Relaxed structures: Mg2Cd3Se2Te3

In Mg2Cd3Se2Te3 at 2 GPa, every Mg atom was replaced by Be or Zn. Each began in the structure of Mg2Cd3Se2Te3, and the atoms and the lattice relaxed at 2 GPa within its symmetry.

Mg2Cd3Se2Te3 (Imm2), at 2 GPa, relaxed in PBEsol+D3(BJ) (SIESTA):
{"group": "Imm2", "cell": {"a": 4.385, "b": 4.4, "c": 30.462}, "sites": [["Cd", "2b", 0, 0.5, 0.0049], ["Cd", "2b", 0, 0.5, 0.2045], ["Cd", "2b", 0, 0.5, 0.5973], ["Mg", "2b", 0, 0.5, 0.3985], ["Mg", "2b", 0, 0.5, 0.7935], ["Se", "2a", 0, 0, 0.5514], ["Se", "2a", 0, 0, 0.7514], ["Te", "2a", 0, 0, 0.1511], ["Te", "2a", 0, 0, 0.3461], ["Te", "2a", 0, 0, 0.9512]]}

Be2Cd3Se2Te3 (Imm2), at 2 GPa, relaxed in r2SCAN (our DFT code):
{"group": "Imm2", "cell": {"a": 4.131, "b": 4.164, "c": 30.68}, "sites": [["Be", "2a", 0, 0, 0.1965], ["Be", "2a", 0, 0, 0.6092], ["Cd", "2a", 0, 0, 0.0066], ["Cd", "2a", 0, 0, 0.4026], ["Cd", "2a", 0, 0, 0.7843], ["Se", "2b", 0, 0.5, 0.732], ["Se", "2b", 0, 0.5, 0.955], ["Te", "2b", 0, 0.5, 0.1533], ["Te", "2b", 0, 0.5, 0.3438], ["Te", "2b", 0, 0.5, 0.5667]]}

Zn2Cd3Se2Te3 (Imm2), at 2 GPa, relaxed in r2SCAN (our DFT code):
{"group": "Imm2", "cell": {"a": 4.314, "b": 4.337, "c": 30.792}, "sites": [["Cd", "2b", 0, 0.5, 0.0005], ["Cd", "2b", 0, 0.5, 0.4027], ["Cd", "2b", 0, 0.5, 0.7903], ["Se", "2a", 0, 0, 0.7415], ["Se", "2a", 0, 0, 0.9519], ["Te", "2a", 0, 0, 0.1533], ["Te", "2a", 0, 0, 0.3468], ["Te", "2a", 0, 0, 0.5572], ["Zn", "2b", 0, 0.5, 0.2009], ["Zn", "2b", 0, 0.5, 0.6049]]}

Zn2Cd3Se2Te3 (Imm2), at 2 GPa, relaxed in PBEsol+D3(BJ) (SIESTA):
{"group": "Imm2", "cell": {"a": 4.271, "b": 4.291, "c": 30.273}, "sites": [["Cd", "2b", 0, 0.5, 0.4026], ["Cd", "2b", 0, 0.5, 0.7908], ["Cd", "2b", 0, 0.5, 0.9999], ["Se", "2a", 0, 0, 0.7422], ["Se", "2a", 0, 0, 0.9516], ["Te", "2a", 0, 0, 0.1534], ["Te", "2a", 0, 0, 0.3469], ["Te", "2a", 0, 0, 0.5564], ["Zn", "2b", 0, 0.5, 0.2018], ["Zn", "2b", 0, 0.5, 0.6044]]}
